Tetragonal ZnCoB from first principles

ZnCoB was derived from MgCoB (P4/nmm) by replacing Mg by Zn.

Our DFT code relaxed the cell in r2SCAN, with our DFT code's soft PAW datasets, plane waves to 500 eV, Gaussian smearing of 0.1 eV. A copy was also relaxed with PBEsol (our DFT code).

Computing times, on virtual CPUs of a shared AMD EPYC server
Method | k-points | One run
r2SCAN (our DFT code) | 11×11×7 | 31 s on 1 CPU
PBEsol (our DFT code) | 11×11×7 | 20 s on 1 CPU
MS-PBEl (VASP) | 11×11×7 | not given
SCAN (GPAW) | 11×11×7 | not given
HSE06 (our DFT code) | 9×9×6 | 57 s on 4 CPUs
PBEsol+DMFT (w2dynamics) | 16×16×10 | not given
One run is the wall time to compute the 6-atom cell from scratch, at fixed geometry with those k-points, plus any analysis of its bands, orbitals and charges, which differs between methods. DMFT's k-points and times are for primitive cells, which can have fewer atoms, and one run covers its bands and all the iterations of its loop.

The properties listed below are for a state with no moment on Co. The plasma energy is the unscreened one, from the bands' slopes on the Fermi surface, which was sampled on a fine grid of its own, and not on the k-mesh. It is not the plasmon's energy, which is shifted by transitions between bands. Among metals that have been measured, Drude fits to optical data mostly come within 10% of such values for simple and noble metals. They are up to about 40% lower for transition metals and their compounds, and lower still for strongly correlated ones. The mean over directions is a root mean square. The resistivity is only the part that phonons cause in a perfect, ordered crystal, by the Boltzmann equation with harmonic phonons and no thermal expansion. In tests, half of 74 compounds measured 1.1 to 2 times r2SCAN's value, or 1.2 to 2.1 times PBEsol's, in part from their defects. A quarter measured more, carbides often several times as much, and a few about a third less than was computed. The mean over directions is the inverse of the mean conductivity, and is near a polycrystal's value.

The crystal is tetragonal (P4/nmm). Its primitive cell in JSON:
{"lattice_angstrom": [[3.4369, 0.0, 0.0], [0.0, 3.4369, 0.0], [0.0, 0.0, 5.161]], "species": ["B", "B", "Zn", "Zn", "Co", "Co"], "fractional": [[0.5, 0.0, 0.7964], [0.0, 0.5, 0.2036], [0.5, 0.0, 0.3654], [0.0, 0.5, 0.6346], [0.0, 0.0, 0.0], [0.5, 0.5, 0.0]]}

At 0 K, r2SCAN finds no imaginary vibration in a supercell of 192 atoms.

Property | r2SCAN | PBEsol
Formation energy (eV/atom) | −0.013 | −0.109
Volume per atom (Å³) | 10.16 | 10.05
Resistivity from phonons at 300 K (mean over directions), in μΩ cm | 15.0 | 14.4
Drude plasma energy (mean over directions), in eV | 4.04 | 4.01

It has no band gap in r2SCAN. It has none in HSE06 either. Dynamical mean-field theory (PBEsol+DMFT in w2dynamics; U = 7.3 eV and J = 0.88 eV on Co d) describes the paramagnet at 600 K. Such results depend on U and J. The paramagnet is a Fermi liquid. It has a mass enhancement of 1.2 and no large unscreened d moment.